Relaxed structures: Sr2CaAg3

Films of Sr2CaAg3 were cut with (10-10) or (11-20) faces. Each has the bulk's composition, and bare surfaces. Indices refer to the conventional cell of the ordered crystal (P-3m1). On the cubic axes of the simpler crystal in which Ca and Sr aren't told apart, (10-10) is of the type {211} and (11-20) is of the type {110}. The in-plane lattice was held at the bulk's, and all atoms relaxed.

Sr2CaAg3 (P-3m1), relaxed in r2SCAN+D3(BJ):
{"group": "P-3m1", "cell": {"a": 5.37, "c": 13.116}, "sites": [["Ag", "2c", 0, 0, 0.2554], ["Ag", "2d", "1/3", "2/3", 0.4174], ["Ag", "2d", "1/3", "2/3", 0.9101], ["Ca", "2d", "1/3", "2/3", 0.6643], ["Sr", "1a", 0, 0, 0], ["Sr", "1b", 0, 0, 0.5], ["Sr", "2d", "1/3", "2/3", 0.1708]]}

The (11-20) surface of Sr2CaAg3 (P-3m1), 8.0 Å film, relaxed in r2SCAN:
36
Lattice="13.2546 0 0 0 9.3924 0 0 0 18.3466" pbc="T T F"
Sr 0 4.696 6.296
Sr 6.627 4.696 6.341
Sr 10.801 1.601 6.358
Sr 2.454 7.791 6.358
Ag 7.448 1.258 6.482
Ag 0.952 1.382 6.482
Ag 12.302 8.01 6.482
Ag 5.806 8.134 6.482
Ca 4.267 1.676 6.69
Ca 8.988 7.717 6.69
Ag 3.381 4.72 7.043
Ag 9.873 4.673 7.043
Sr 0 0 9.173
Sr 6.627 0 9.173
Ag 9.961 0.114 9.173
Ca 8.506 2.964 9.173
Sr 1.869 3.054 9.173
Ag 11.653 3.104 9.173
Ag 5.24 3.379 9.173
Ag 8.015 6.014 9.173
Ag 1.602 6.289 9.173
Sr 11.385 6.338 9.173
Ca 4.749 6.428 9.173
Ag 3.293 9.278 9.173
Ag 3.381 4.72 11.304
Ag 9.873 4.673 11.304
Ca 4.267 1.676 11.657
Ca 8.988 7.717 11.657
Ag 7.448 1.258 11.865
Ag 0.952 1.382 11.865
Ag 12.302 8.01 11.865
Ag 5.806 8.134 11.865
Sr 10.801 1.601 11.988
Sr 6.627 4.696 12.005
Sr 2.454 7.791 11.988
Sr 0 4.696 12.05

The (11-20) surface of Sr2CaAg3 (P-3m1), 8.0 Å film, relaxed in PBEsol:
36
Lattice="13.0649 0 0 0 9.2604 0 0 0 18.3466" pbc="T T F"
Sr 10.655 1.588 6.382
Sr 0 4.63 6.373
Sr 6.532 4.63 6.382
Sr 2.41 7.672 6.382
Ag 0.931 1.345 6.511
Ag 7.351 1.253 6.523
Ag 12.134 7.915 6.511
Ag 5.714 8.008 6.523
Ca 4.206 1.638 6.703
Ca 8.859 7.622 6.703
Ag 3.329 4.648 7.079
Ag 9.736 4.612 7.079
Sr 0 0 9.173
Sr 6.532 0 9.173
Ag 9.822 0.125 9.173
Ca 8.383 2.919 9.173
Sr 1.849 2.979 9.173
Ag 11.483 3.063 9.173
Ag 5.159 3.315 9.173
Ag 7.906 5.946 9.173
Ag 1.582 6.197 9.173
Ca 4.682 6.342 9.173
Sr 11.216 6.281 9.173
Ag 3.243 9.136 9.173
Ag 3.329 4.648 11.268
Ag 9.736 4.612 11.268
Ca 4.206 1.638 11.644
Ca 8.859 7.622 11.644
Ag 0.931 1.345 11.836
Ag 7.351 1.253 11.824
Ag 12.134 7.915 11.836
Ag 5.714 8.008 11.824
Sr 10.655 1.588 11.965
Sr 0 4.63 11.974
Sr 6.532 4.63 11.964
Sr 2.41 7.672 11.965

The (11-20) surface of Sr2CaAg3 (P-3m1), 8.0 Å film, relaxed in r2SCAN+D3(BJ):
36
Lattice="13.1162 0 0 0 9.3015 0 0 0 18.3466" pbc="T T F"
Sr 10.683 1.591 6.342
Sr 0 4.651 6.272
Sr 6.558 4.651 6.328
Sr 2.434 7.71 6.342
Ag 7.371 1.257 6.495
Ag 0.933 1.363 6.487
Ag 12.183 7.938 6.487
Ag 5.745 8.044 6.495
Ca 4.21 1.66 6.69
Ca 8.906 7.642 6.69
Ag 9.776 4.628 7.044
Ag 3.34 4.673 7.044
Sr 0 0 9.173
Sr 6.558 0 9.173
Ag 9.863 0.122 9.173
Ca 8.41 2.944 9.173
Sr 1.831 3.034 9.173
Ag 11.529 3.047 9.173
Ag 5.19 3.325 9.173
Ag 7.926 5.976 9.173
Ag 1.587 6.254 9.173
Sr 11.286 6.268 9.173
Ca 4.706 6.358 9.173
Ag 3.253 9.18 9.173
Ag 9.776 4.628 11.303
Ag 3.34 4.673 11.303
Ca 4.21 1.66 11.656
Ca 8.906 7.642 11.656
Ag 7.371 1.257 11.851
Ag 0.933 1.363 11.86
Ag 12.183 7.938 11.86
Ag 5.745 8.044 11.851
Sr 10.683 1.591 12.004
Sr 6.558 4.651 12.019
Sr 2.434 7.71 12.004
Sr 0 4.651 12.075
